Crystal record: CdAlB4 (P6/mmm)

CdAlB4 was derived from MgAlB4 (P6/mmm) by replacing Mg by Cd.

Method
Structure relaxed by r2SCAN in our DFT code. Also run on that structure: RPA@r2SCAN (VASP). Relaxed separately: PBEsol (our DFT code) and TM (VASP).

Computing times, on virtual CPUs of a shared AMD EPYC server
Method | k-points | One run
r2SCAN (our DFT code) | 13×13×5 | 12 s on 1 CPU
r2SCAN (VASP) | 13×13×5 | not given
PBEsol (our DFT code) | 13×13×5 | 11 s on 1 CPU
TM (VASP) | 13×13×5 | not given
r2SCAN (our DFT code, second run) | 13×13×5 | 11 s on 1 CPU
HSE06 (our DFT code) | 11×11×4 | 27 s on 2 CPUs
RPA@r2SCAN (VASP) | n/a | not given
One run is the wall time to compute the 6-atom cell from scratch, at fixed geometry with those k-points, plus any analysis of its bands, orbitals and charges, which differs between methods. The RPA's time for a cell covers about twenty starts of its program, on the primitive cell and several k-meshes, which count as one run.

A machine-learned potential finds that this structure, once disturbed, distorts and gains at least 42 meV per atom. Relaxed with r2SCAN (VASP) in place of r2SCAN (our DFT code), this cell has proportions that differ by 4%, so its geometry is uncertain. The RPA's numerical error is about 5 meV per atom in a crystal with a clear gap and 15 in one without, or at times three times that, so it doesn't resolve smaller differences. TM is Tao and Mo's meta-GGA, which comes from an expansion of the density matrix. The density of states is a broadened average over interpolated bands, and can be 20% or more from the value at the Fermi level itself.

Structure
data_CdAlB4
_symmetry_space_group_name_H-M 'P6/mmm'
_symmetry_Int_Tables_number 191
_cell_length_a 3.059
_cell_length_b 3.059
_cell_length_c 7.248
_cell_angle_alpha 90
_cell_angle_beta 90
_cell_angle_gamma 120
loop_
_atom_site_label
_atom_site_fract_x
_atom_site_fract_y
_atom_site_fract_z
B1 0.3333 0.6667 0.2885
Cd1 0 0 0
Al1 0 0 0.5

Stability
At 0 K, PBEsol finds it unstable against strain. In r2SCAN it is unstable against its elements.

Properties
Property | r2SCAN | PBEsol | RPA@r2SCAN | TM
Formation energy (eV/atom) | 0.177 | 0.176 | 0.152 | 0.139
Volume per atom (Å³) | 9.79 | 9.64 | n/a | 9.55
Density of states at E_F (states/eV per atom) | 0.14 | 0.15 | n/a | 0.14
Highest phonon at Γ (cm⁻¹) | n/a | 906 | n/a | n/a

It has no band gap in r2SCAN. It has none in HSE06 either. In VASP, r2SCAN gives a volume per atom of 10.02 Å³. The machine-learned potential MACE-MPA-0 has no result, as it relaxes the crystal to another structure.